Relaxed structures: Be2Hg4TeSe5

Biaxial strain was applied to Be2Hg4TeSe5 in the (001) plane. Positive strain is tensile. Indices refer to the conventional cell of the ordered crystal (Cm). The atoms and the rest of the lattice relaxed, so that the only stress is the imposed one.

Be2Hg4TeSe5 (Cm), -1.5% biaxial strain in the (001) plane, relaxed in HSE06:
{"group": "Cm", "cell": {"a": 7.12, "b": 12.173, "c": 6.895, "beta": 90.59}, "sites": [["Be", "2a", 0.1559, 0.5, 0.9679], ["Be", "2a", 0.3302, 0, 0.5003], ["Hg", "4b", 0.1722, 0.1569, 0.0076], ["Hg", "4b", 0.3358, 0.3383, 0.5073], ["Se", "2a", 0.3702, 0, 0.8293], ["Se", "4b", 0.1872, 0.148, 0.3926], ["Se", "4b", 0.3142, 0.3499, 0.8903], ["Te", "2a", 0.1251, 0.5, 0.3275]]}

Be2Hg4TeSe5 (Cm), -1.5% biaxial strain in the (001) plane, relaxed in PBEsol:
{"group": "Cm", "cell": {"a": 7.075, "b": 12.073, "c": 6.86, "beta": 90.63}, "sites": [["Be", "2a", 0.17, 0.5, 0.4995], ["Be", "2a", 0.3437, 0, 0.0325], ["Hg", "4b", 0.164, 0.1607, 0.4917], ["Hg", "4b", 0.328, 0.3444, 0.9914], ["Se", "2a", 0.1289, 0.5, 0.1724], ["Se", "4b", 0.1855, 0.1507, 0.1095], ["Se", "4b", 0.3129, 0.3515, 0.6074], ["Te", "2a", 0.3765, 0, 0.675]]}

Be2Hg4TeSe5 (Cm), -1.5% biaxial strain in the (001) plane, relaxed in r2SCAN:
{"group": "Cm", "cell": {"a": 7.137, "b": 12.175, "c": 6.916, "beta": 90.7}, "sites": [["Be", "2a", 0.1569, 0.5, 0.9658], ["Be", "2a", 0.3293, 0, 0.4994], ["Hg", "4b", 0.172, 0.1553, 0.0093], ["Hg", "4b", 0.3359, 0.3399, 0.5085], ["Se", "2a", 0.3713, 0, 0.8271], ["Se", "4b", 0.187, 0.1485, 0.3933], ["Se", "4b", 0.3143, 0.3494, 0.8905], ["Te", "2a", 0.124, 0.5, 0.3252]]}

Be2Hg4TeSe5 (Cm), -3% biaxial strain in the (001) plane, relaxed in HSE06:
{"group": "Cm", "cell": {"a": 7.011, "b": 11.988, "c": 6.968, "beta": 90.58}, "sites": [["Be", "2a", 0.1546, 0.5, 0.9663], ["Be", "2a", 0.3318, 0, 0.4987], ["Hg", "4b", 0.1727, 0.1557, 0.0123], ["Hg", "4b", 0.3351, 0.3392, 0.5123], ["Se", "2a", 0.3696, 0, 0.825], ["Se", "4b", 0.1871, 0.1484, 0.3907], ["Se", "4b", 0.3142, 0.3494, 0.8886], ["Te", "2a", 0.1257, 0.5, 0.3227]]}

Be2Hg4TeSe5 (Cm), -3% biaxial strain in the (001) plane, relaxed in PBEsol:
{"group": "Cm", "cell": {"a": 6.967, "b": 11.889, "c": 6.939, "beta": 90.63}, "sites": [["Be", "2a", 0.155, 0.5, 0.9657], ["Be", "2a", 0.3319, 0, 0.4986], ["Hg", "4b", 0.1723, 0.1539, 0.0137], ["Hg", "4b", 0.3355, 0.3407, 0.5139], ["Se", "2a", 0.3705, 0, 0.8226], ["Se", "4b", 0.1872, 0.1491, 0.3908], ["Se", "4b", 0.3142, 0.3485, 0.8888], ["Te", "2a", 0.1243, 0.5, 0.3194]]}

Be2Hg4TeSe5 (Cm), -3% biaxial strain in the (001) plane, relaxed in r2SCAN:
{"group": "Cm", "cell": {"a": 7.029, "b": 11.99, "c": 6.995, "beta": 90.7}, "sites": [["Be", "2a", 0.1689, 0.5, 0.503], ["Be", "2a", 0.3444, 0, 0.0365], ["Hg", "4b", 0.1646, 0.1587, 0.4857], ["Hg", "4b", 0.3276, 0.3463, 0.9855], ["Se", "2a", 0.1296, 0.5, 0.1778], ["Se", "4b", 0.1858, 0.1514, 0.1112], ["Se", "4b", 0.313, 0.3508, 0.6086], ["Te", "2a", 0.375, 0, 0.6802]]}

Be2Hg4TeSe5 (Cm), -4.5% biaxial strain in the (001) plane, relaxed in HSE06:
{"group": "Cm", "cell": {"a": 6.903, "b": 11.802, "c": 7.048, "beta": 90.58}, "sites": [["Be", "2a", 0.1663, 0.5, 0.5037], ["Be", "2a", 0.3472, 0, 0.0359], ["Hg", "4b", 0.1654, 0.1595, 0.482], ["Hg", "4b", 0.3268, 0.3457, 0.9826], ["Se", "2a", 0.1317, 0.5, 0.1798], ["Se", "4b", 0.1858, 0.1513, 0.1131], ["Se", "4b", 0.313, 0.351, 0.6111], ["Te", "2a", 0.3729, 0, 0.6826]]}

Be2Hg4TeSe5 (Cm), -4.5% biaxial strain in the (001) plane, relaxed in PBEsol:
{"group": "Cm", "cell": {"a": 6.859, "b": 11.705, "c": 7.026, "beta": 90.65}, "sites": [["Be", "2a", 0.153, 0.5, 0.963], ["Be", "2a", 0.3343, 0, 0.4961], ["Hg", "4b", 0.1721, 0.1518, 0.0194], ["Hg", "4b", 0.3355, 0.3427, 0.52], ["Se", "2a", 0.369, 0, 0.817], ["Se", "4b", 0.1877, 0.15, 0.3891], ["Se", "4b", 0.3136, 0.3474, 0.8872], ["Te", "2a", 0.1259, 0.5, 0.3132]]}

Be2Hg4TeSe5 (Cm), -4.5% biaxial strain in the (001) plane, relaxed in r2SCAN:
{"group": "Cm", "cell": {"a": 6.92, "b": 11.804, "c": 7.08, "beta": 90.71}, "sites": [["Be", "2a", 0.1535, 0.5, 0.9605], ["Be", "2a", 0.3333, 0, 0.494], ["Hg", "4b", 0.1724, 0.1518, 0.0203], ["Hg", "4b", 0.3354, 0.3431, 0.5205], ["Se", "2a", 0.3686, 0, 0.8168], ["Se", "4b", 0.1873, 0.1501, 0.3896], ["Se", "4b", 0.3138, 0.3476, 0.8873], ["Te", "2a", 0.1269, 0.5, 0.3139]]}

Be2Hg4TeSe5 (Cm), -4.5% biaxial strain in the (001) plane, other dimensions held, relaxed in HSE06:
{"group": "Cm", "cell": {"a": 6.903, "b": 11.802, "c": 6.827, "beta": 90.58}, "sites": [["Be", "2a", 0.1545, 0.5, 0.9665], ["Be", "2a", 0.3321, 0, 0.4987], ["Hg", "4b", 0.1737, 0.1545, 0.0122], ["Hg", "4b", 0.3344, 0.34, 0.513], ["Se", "2a", 0.3713, 0, 0.8221], ["Se", "4b", 0.187, 0.1485, 0.3915], ["Se", "4b", 0.3141, 0.3492, 0.8901], ["Te", "2a", 0.1237, 0.5, 0.3196]]}

Be2Hg4TeSe5 (Cm), -4.5% biaxial strain in the (001) plane, other dimensions held, relaxed in PBEsol:
{"group": "Cm", "cell": {"a": 6.859, "b": 11.705, "c": 6.786, "beta": 90.6}, "sites": [["Be", "2a", 0.1554, 0.5, 0.9652], ["Be", "2a", 0.3317, 0, 0.4979], ["Hg", "4b", 0.1721, 0.1516, 0.0135], ["Hg", "4b", 0.3359, 0.3425, 0.5145], ["Se", "2a", 0.3727, 0, 0.8194], ["Se", "4b", 0.1881, 0.1497, 0.3919], ["Se", "4b", 0.3131, 0.3477, 0.891], ["Te", "2a", 0.1219, 0.5, 0.3162]]}

Be2Hg4TeSe5 (Cm), -4.5% biaxial strain in the (001) plane, other dimensions held, relaxed in r2SCAN:
{"group": "Cm", "cell": {"a": 6.92, "b": 11.804, "c": 6.845, "beta": 90.69}, "sites": [["Be", "2a", 0.1557, 0.5, 0.9639], ["Be", "2a", 0.3312, 0, 0.4969], ["Hg", "4b", 0.1726, 0.152, 0.0141], ["Hg", "4b", 0.3355, 0.3424, 0.5148], ["Se", "2a", 0.3722, 0, 0.8193], ["Se", "4b", 0.1874, 0.1496, 0.3922], ["Se", "4b", 0.3135, 0.3481, 0.8907], ["Te", "2a", 0.1229, 0.5, 0.3169]]}
